RbLiSO4 (F-43m)

This crystal was built from CsLiSO4 (F-43m) by replacing Cs by Rb.

How was it computed?
HSE06: hybrid DFT (VASP), gave the structure
r2SCAN: meta-GGA DFT (VASP), relaxed for itself
MACE-MPA-0: machine-learned potential, relaxed for itself
rSCAN: meta-GGA DFT (GPAW), at the HSE06 geometry

Computing times, on virtual CPUs of a shared Intel Xeon server
Method | k-points | One run
HSE06 (VASP) | 4×4×4 | not given
r2SCAN (VASP) | 6×6×6 | not given
rSCAN (GPAW) | 6×6×6 | 2.9 min on 2 CPUs
B1WC (VASP) | 3×3×3 | not given
HSE06+BSE (VASP) | 7×7×7 | not given
MACE-MPA-0 | n/a | under 1 s on 1 CPU
One run is the wall time to compute the 7-atom cell from scratch, at fixed geometry with those k-points, plus any analysis of its bands, orbitals and charges, which differs between methods. Semilocal runs correct the energies, forces and stresses of HSE06 (VASP) for a coarse k-mesh, and a single run's time leaves them out. The time of a method with +BSE in its name includes its semilocal bands and screening, but not the run whose gap it borrows.

The formation energy's elemental references include the S8 molecule.

Where are the atoms?
The crystal is cubic (F-43m). Its primitive cell in POSCAR format:
RbLiSO4
1.0
0 3.8513 3.8513
3.8513 0 3.8513
3.8513 3.8513 0
Li O S Rb
1 4 1 1
Direct
0.75 0.75 0.75
0.6096 0.1711 0.6096
0.6096 0.6096 0.1711
0.6096 0.6096 0.6096
0.1711 0.6096 0.6096
0.5 0.5 0.5
0 0 0

What does the calculation predict?
Property | Method and value
Band gap (eV) | HSE06 gives 6.75, r2SCAN gives 5.70, rSCAN gives 5.65
Formation energy (eV/atom) | HSE06 gives −2.032, r2SCAN gives −2.087, MACE-MPA-0 gives −2.038
Volume per atom (Å³) | HSE06 gives 16.32, r2SCAN gives 16.17, MACE-MPA-0 gives 16.99
Bulk modulus (GPa) | MACE-MPA-0 gives 45
Harmonic-mean electron mass (m_e) | r2SCAN gives 0.613
Shear modulus (GPa) | MACE-MPA-0 gives 18

In HSE06 the gap is nearly direct; the valence edge is mainly O p; the conduction edge is mainly O s and Rb s. Excitons were added by the Bethe-Salpeter equation (HSE06+BSE, in VASP), on PBEsol bands moved rigidly to the gap of HSE06. In tests, such excitons' binding energies lay up to 35% above those of published calculations. The ions are held still. In a polar crystal their screening weakens the real binding, at times severalfold if it is well under 1 eV. The equation's k-mesh and limited bands can put its refractive index 5% off, or 10% near the absorption edge. HSE06's gap is often 1 to 3 eV too narrow in a wide-gap crystal, and about 1 eV in a thin film, which puts the excitons too low by as much, and an index up to 15% too high. In HSE06+BSE, the lowest direct exciton's binding energy is 1.39 eV and the mean refractive index at 589 nm is 1.55. The binding energy counts from the smallest direct gap, and that exciton is dark or weak.

What is known of its stability?
At 0 K, PBEsol in the program Quantum ESPRESSO finds it unstable, with imaginary vibration at the zone centre (down to 91i cm⁻¹).